Relaxed structures: PuAl3

A uniaxial stress strained PuAl3 along [11-20]. Positive strain is tensile. The atoms and the rest of the lattice relaxed, so that the only stress is the imposed one.

PuAl3 (R-3m), +1.2% uniaxial strain along [11-20], spin-polarized, not the ground state, relaxed in PBEsol:
{"group": "C2/m", "cell": {"a": 10.444, "b": 6.127, "c": 7.877, "beta": 116.2}, "sites": [["Al", "2b", 0, 0.5, 0], ["Al", "4e", 0.25, 0.25, 0], ["Al", "4i", 0.2125, 0.5, 0.6681], ["Al", "8j", 0.023, 0.2682, 0.3314], ["Pu", "2a", 0, 0, 0], ["Pu", "4i", 0.2171, 0, 0.6569]]}

PuAl3 (R-3m), +2.4% uniaxial strain along [11-20], spin-polarized, not the ground state, relaxed in PBEsol:
{"group": "C2/m", "cell": {"a": 10.4, "b": 6.2, "c": 7.855, "beta": 116.12}, "sites": [["Al", "2b", 0, 0.5, 0], ["Al", "4e", 0.25, 0.25, 0], ["Al", "4i", 0.2126, 0.5, 0.6679], ["Al", "8j", 0.024, 0.271, 0.3311], ["Pu", "2a", 0, 0, 0], ["Pu", "4i", 0.2149, 0, 0.6564]]}

PuAl3 (R-3m), +3.6% uniaxial strain along [11-20], spin-polarized, not the ground state, relaxed in PBEsol:
{"group": "C2/m", "cell": {"a": 10.352, "b": 6.273, "c": 7.834, "beta": 116.05}, "sites": [["Al", "2b", 0, 0.5, 0], ["Al", "4e", 0.25, 0.25, 0], ["Al", "4i", 0.2127, 0.5, 0.6676], ["Al", "8j", 0.0252, 0.274, 0.3308], ["Pu", "2a", 0, 0, 0], ["Pu", "4i", 0.2122, 0, 0.6558]]}

PuAl3 (R-3m), +3.6% uniaxial strain along [11-20], other dimensions held, spin-polarized, not the ground state, relaxed in PBEsol:
{"group": "C2/m", "cell": {"a": 10.487, "b": 6.273, "c": 7.897, "beta": 116.27}, "sites": [["Al", "2b", 0, 0.5, 0], ["Al", "4e", 0.25, 0.25, 0], ["Al", "4i", 0.2121, 0.5, 0.6677], ["Al", "8j", 0.0239, 0.2727, 0.331], ["Pu", "2a", 0, 0, 0], ["Pu", "4i", 0.2141, 0, 0.6559]]}
